Relaxed structures: YZnSbO

One point defect at a time was put into YZnSbO: Y vacancy; Sb vacancy; Sb interstitial. The perfect cell has 32 atoms. Its lattice was held, and the atoms relaxed.

A neutral Y vacancy in YZnSbO (P4/nmm), 32-atom cell, relaxed in r2SCAN (VASP):
{"group": "I4mm", "cell": {"a": 8.141, "c": 18.869}, "sites": [["O", "8d", 0, 0.245, 0.7467], ["O", "8d", 0, 0.2745, 0.2551], ["Sb", "2a", 0, 0, 0.4047], ["Sb", "2a", 0, 0, 0.9074], ["Sb", "4b", 0, 0.5, 0.4093], ["Sb", "8c", 0.2477, 0.2477, 0.0949], ["Y", "2a", 0, 0, 0.6963], ["Y", "4b", 0, 0.5, 0.1969], ["Y", "8c", 0.2436, 0.2436, 0.2951], ["Zn", "8d", 0, 0.2451, 0.5022], ["Zn", "8d", 0, 0.2498, 0.002]]}

A neutral Y vacancy in YZnSbO (P4/nmm), 32-atom cell, relaxed in PBEsol (VASP):
{"group": "I4mm", "cell": {"a": 8.069, "c": 18.619}, "sites": [["O", "8d", 0, 0.2449, 0.7466], ["O", "8d", 0, 0.2734, 0.2549], ["Sb", "2a", 0, 0, 0.4035], ["Sb", "2a", 0, 0, 0.9048], ["Sb", "4b", 0, 0.5, 0.4073], ["Sb", "8c", 0.2457, 0.2457, 0.0968], ["Y", "2a", 0, 0, 0.6949], ["Y", "4b", 0, 0.5, 0.1962], ["Y", "8c", 0.2442, 0.2442, 0.2961], ["Zn", "8d", 0, 0.2451, 0.5029], ["Zn", "8d", 0, 0.2497, 0.0013]]}

A neutral Sb vacancy in YZnSbO (P4/nmm), 32-atom cell, spin-polarized, relaxed in r2SCAN (VASP):
{"group": "I4mm", "cell": {"a": 8.141, "c": 18.869}, "sites": [["O", "8d", 0, 0.248, 0.2557], ["O", "8d", 0, 0.249, 0.7507], ["Sb", "2a", 0, 0, 0.911], ["Sb", "4b", 0, 0.5, 0.4077], ["Sb", "8c", 0.2425, 0.2425, 0.5924], ["Y", "2a", 0, 0, 0.2009], ["Y", "2a", 0, 0, 0.6943], ["Y", "4b", 0, 0.5, 0.1972], ["Y", "8c", 0.2453, 0.2453, 0.8063], ["Zn", "8d", 0, 0.2194, 0.4844], ["Zn", "8d", 0, 0.2556, 0.0055]]}

A neutral Sb vacancy in YZnSbO (P4/nmm), 32-atom cell, spin-polarized, relaxed in PBEsol (VASP):
{"group": "I4mm", "cell": {"a": 8.069, "c": 18.619}, "sites": [["O", "8d", 0, 0.2479, 0.2555], ["O", "8d", 0, 0.2492, 0.7513], ["Sb", "2a", 0, 0, 0.9108], ["Sb", "4b", 0, 0.5, 0.4059], ["Sb", "8c", 0.2404, 0.2404, 0.5935], ["Y", "2a", 0, 0, 0.1999], ["Y", "2a", 0, 0, 0.695], ["Y", "4b", 0, 0.5, 0.197], ["Y", "8c", 0.2461, 0.2461, 0.8071], ["Zn", "8d", 0, 0.2196, 0.4827], ["Zn", "8d", 0, 0.2569, 0.0061]]}

A neutral Sb interstitial in YZnSbO (P4/nmm), 32-atom cell, relaxed in r2SCAN (VASP):
33
Lattice="0 8.1407 0 -8.1407 0 0 4.0704 4.0704 9.4343" pbc="T T T"
Zn -6.237 1.877 0.262
Zn -2.027 2.069 0.264
Zn -0.159 3.939 0.262
Zn 0.034 8.149 0.264
Sb -5.078 5.098 1.485
Sb -3.189 6.987 1.485
Sb -4.132 1.974 1.91
Sb -0.061 6.044 1.91
Sb -0.06 1.975 2.086
Y -2.071 3.984 3.857
Y -6.192 8.105 3.857
Y -6.227 3.949 3.974
Y -2.036 8.14 3.971
O -4.111 3.974 4.77
O -2.062 6.024 4.769
O 1.939 6.065 4.77
O -4.151 8.114 4.769
O -0.092 3.984 4.972
O -0.031 8.105 4.971
O -2.071 10.145 4.971
O 1.949 10.084 4.972
Y -4.132 6.044 5.741
Y -0.062 6.045 5.871
Y -4.131 10.114 5.871
Y -0.062 10.114 6.011
Sb -2.155 4.065 7.703
Sb 2.292 4.327 7.655
Sb -2.416 7.76 7.654
Sb 2.03 8.021 7.703
Zn 0.045 4.464 8.969
Zn -0.169 7.622 8.969
Zn -2.554 10.007 8.969
Zn 2.429 10.221 8.969

A neutral Sb interstitial in YZnSbO (P4/nmm), 32-atom cell, relaxed in PBEsol (VASP):
33
Lattice="0 8.0691 0 -8.0691 0 0 4.0346 4.0346 9.3093" pbc="T T T"
Zn -6.198 1.886 0.292
Zn -1.992 2.027 0.292
Zn -0.131 3.888 0.292
Zn 0.01 8.095 0.292
Sb -5.047 5.039 1.415
Sb -3.144 6.943 1.413
Sb -4.095 1.956 1.93
Sb -0.061 5.991 1.93
Sb -0.061 1.956 2.134
Y -2.047 3.941 3.802
Y -6.145 8.039 3.802
Y -6.179 3.907 3.913
Y -2.013 8.074 3.913
O -4.08 3.932 4.69
O -2.038 5.974 4.689
O 1.915 6.007 4.69
O -4.113 8.048 4.689
O -0.094 3.941 4.929
O -0.029 8.04 4.929
O 1.924 9.993 4.929
O -2.047 10.057 4.929
Y -4.096 5.991 5.646
Y -0.062 5.99 5.808
Y -4.096 10.025 5.808
Y -0.062 10.025 5.978
Sb 2.266 4.284 7.537
Sb -2.388 7.698 7.537
Sb -2.205 4.1 7.562
Sb 2.083 7.882 7.562
Zn 0.001 4.474 8.813
Zn -0.123 7.51 8.814
Zn -2.577 9.963 8.814
Zn 2.456 10.088 8.813
